Relaxed structures: La2ScAlO6

In La2ScAlO6, every La atom was replaced by Y, In or Lu. Each began in the structure of La2ScAlO6, and the atoms and the lattice relaxed within its symmetry.

Y2ScAlO6 (R-3), held on the lattice of La2ScAlO6, relaxed in PBEsol (VASP):
{"group": "R-3", "cell": {"a": 5.556, "c": 13.358}, "sites": [["Al", "3b", 0, 0, 0.5], ["O", "18f", 0.0283, 0.4149, 0.2529], ["Sc", "3a", 0, 0, 0], ["Y", "6c", 0, 0, 0.2726]]}
